Computed properties of Co4PtFe (Pmm2)

This crystal was built from Co4PtNi (Pmm2; itself made from Co by substitution) by replacing Ni by Fe.

The geometry is from PBEsol (our DFT code, 420 eV cutoff) under symmetry constraints. Values from the machine-learned potential SevenNet-0 and BEEF-vdW (VASP) follow a separate relaxation.

Computing times, on virtual CPUs of a shared AMD EPYC server
Method | k-points | One run
PBEsol (our DFT code) | 14×11×5 | 2.1 min on 1 CPU
BEEF-vdW (VASP) | 14×11×5 | not given
SevenNet-0 | n/a | under 1 s on 1 CPU
PBEsol+DMFT (w2dynamics) | 16×12×6 | not given
One run is the wall time to compute the 6-atom cell from scratch, at fixed geometry with those k-points, plus any analysis of its bands, orbitals and charges, which differs between methods. DMFT's k-points and times are for primitive cells, which can have fewer atoms, and one run covers its bands and all the iterations of its loop.

BEEF-vdW is a GGA with nonlocal correlation for dispersion forces, fitted with surface chemistry in mind. The density of states is a broadened average over interpolated bands, and can be 20% or more from the value at the Fermi level itself. Bulk Co4PtFe was computed with parallel spins. At its relaxed geometry under PBEsol, the lower of two antiparallel starts ends within 15 meV per magnetic atom, so the true order is left open.

The crystal is orthorhombic (Pmm2). Its primitive cell in extended XYZ format, in Å:
6
Lattice="2.5715 0 0 0 3.4842 0 0 0 7.6898" pbc="T T T"
Co 0 0 7.591
Co 1.286 1.742 4.023
Co 0 0 5.187
Co 1.286 1.742 6.395
Fe 1.286 1.742 1.142
Pt 0 0 2.575

Formation energy (eV/atom): PBEsol gives −0.014, SevenNet-0 gives −0.043
Spin moment per atom (μB): PBEsol gives 1.61, BEEF-vdW gives 1.65
Volume per atom (Å³): PBEsol gives 11.48, SevenNet-0 gives 11.84, BEEF-vdW gives 12.15
Bulk modulus (GPa): SevenNet-0 gives 255
Density of states at E_F (states/eV per atom): PBEsol gives 0.97, BEEF-vdW gives 1.00

It has no band gap in PBEsol, and the states at the Fermi level are mainly Co d. The force field EAM disagrees on the bulk modulus, giving 178 GPa. r2SCAN in our DFT code has no result, as its relaxation didn't settle in 14 steps. The hybrid HSE06 in our DFT code has no result, as its relaxation didn't settle in 14 steps. Dynamical mean-field theory (PBEsol+DMFT in w2dynamics; U = 7.3 eV and J = 0.88 eV on Co d; U = 6.6 eV and J = 0.82 eV on Fe d) describes the paramagnet at 600 K. Such results depend on U and J. The paramagnet is a metal whose carriers scatter off the localised d electrons of Fe, so no mass enhancement is given. It has unscreened d moments of up to 2.1 μB.

At 0 K, SevenNet-0 finds no imaginary vibration in a supercell of 48 atoms.